Relaxed structures: BSe

In BSe, every B atom was replaced by Al or In. Each began in the structure of BSe, and the atoms and the lattice relaxed within its symmetry.

BSe (R-3m), relaxed in rVV10 (VASP):
{"group": "R-3m", "cell": {"a": 3.3, "c": 21.197}, "sites": [["B", "6c", 0, 0, 0.0397], ["Se", "6c", 0, 0, 0.2493]]}

BSe (R-3m), relaxed in PBEsol+D3 (GPAW):
{"group": "R-3m", "cell": {"a": 3.23, "c": 20.73}, "sites": [["B", "6c", 0, 0, 0.0405], ["Se", "6c", 0, 0, 0.2483]]}

AlSe (R-3m), relaxed in HSE06+D3 (VASP):
{"group": "R-3m", "cell": {"a": 3.749, "c": 25.123}, "sites": [["Al", "6c", 0, 0, 0.051], ["Se", "6c", 0, 0, 0.2371]]}

AlSe (R-3m), relaxed in rVV10 (VASP):
{"group": "R-3m", "cell": {"a": 3.828, "c": 24.503}, "sites": [["Al", "6c", 0, 0, 0.0525], ["Se", "6c", 0, 0, 0.2337]]}

AlSe (R-3m), relaxed in PBEsol+D3 (GPAW):
{"group": "R-3m", "cell": {"a": 3.727, "c": 24.079}, "sites": [["Al", "6c", 0, 0, 0.053], ["Se", "6c", 0, 0, 0.232]]}

AlSe (R-3m), relaxed in LDA (CP2K):
{"group": "R-3m", "cell": {"a": 3.715, "c": 24.23}, "sites": [["Al", "6c", 0, 0, 0.0524], ["Se", "6c", 0, 0, 0.2331]]}

InSe (R-3m), relaxed in rVV10 (VASP):
{"group": "R-3m", "cell": {"a": 4.127, "c": 25.253}, "sites": [["In", "6c", 0, 0, 0.0562], ["Se", "6c", 0, 0, 0.2263]]}

InSe (R-3m), relaxed in PBEsol+D3 (GPAW):
{"group": "R-3m", "cell": {"a": 3.983, "c": 24.528}, "sites": [["In", "6c", 0, 0, 0.0559], ["Se", "6c", 0, 0, 0.2256]]}

InSe (R-3m), relaxed in LDA (CP2K):
{"group": "R-3m", "cell": {"a": 3.989, "c": 24.784}, "sites": [["In", "6c", 0, 0, 0.0555], ["Se", "6c", 0, 0, 0.2266]]}
